Sn4PbAs2 (P1)

This crystal was modelled from Sn4SbAs2 (I-42m) by rearranging the As and Sb atoms into a pattern of space group P1, then replacing Sb by Pb.

We optimised the atoms and lattice with plane-wave PBEsol in our DFT code. For comparison we relaxed it with the hybrid HSE06 (our DFT code) and the machine-learned potential PET-OMat-S.

Computing times, on virtual CPUs of a shared AMD EPYC server
Method | k-points | One run
PBEsol (our DFT code) | 5×5×4 | 1.9 min on 2 CPUs
v2-sregTM (VASP) | 5×5×4 | not given
r2SCAN (VASP) | 5×5×4 | not given
HSE06 (our DFT code) | 5×5×4 | 2.6 min on 12 CPUs
PET-OMat-S | n/a | under 1 s on 1 CPU
One run is the wall time to compute the 14-atom cell from scratch, at fixed geometry with those k-points, plus any analysis of its bands, orbitals and charges, which differs between methods.

An atom moved by 1.4 Å as the cell relaxed, so its bonds may not be those that it was built with. HSE06 tends to make a metal's bands too wide and its moments too large, so a GGA is often nearer to measurement. The density of states is a broadened average over interpolated bands, and can be 20% or more from the value at the Fermi level itself.

The crystal is triclinic (P1). Its primitive cell in fractional coordinates:
a, b, c = 7.507, 7.068, 8.299 Å; α, β, γ = 90.41°, 86.27°, 71.47°
As 0.5258 0.9191 0.7352
As 0.068 0.4597 0.248
As 0.0465 0.4493 0.7659
As 0.0175 0.9684 0.0181
Pb 0.4395 0.1191 0.3327
Pb 0.4896 0.5979 0.4696
Sn 0.3955 0.8689 0.04
Sn 0.8918 0.3518 0.5099
Sn 0.9015 0.8444 0.7553
Sn 0.4613 0.4442 0.0829
Sn 0.8663 0.3633 0.0299
Sn 0.1058 0.9408 0.4877
Sn 0.4303 0.3284 0.7476
Sn 0.8604 0.8448 0.2772

Property | Method and value
Formation energy (eV/atom) | PBEsol gives 0.013, HSE06 gives 0.013, PET-OMat-S gives 0.006
Volume per atom (Å³) | PBEsol gives 29.75, HSE06 gives 31.02, PET-OMat-S gives 31.65
Bulk modulus (GPa) | PET-OMat-S gives 23
Density of states within 0.4 eV of E_F (states/eV per atom) | PBEsol gives 0.28, HSE06 gives 0.18

It has no band gap in PBEsol. It has none in HSE06 either.

At 0 K, PET-OMat-S finds no imaginary vibration at the zone centre.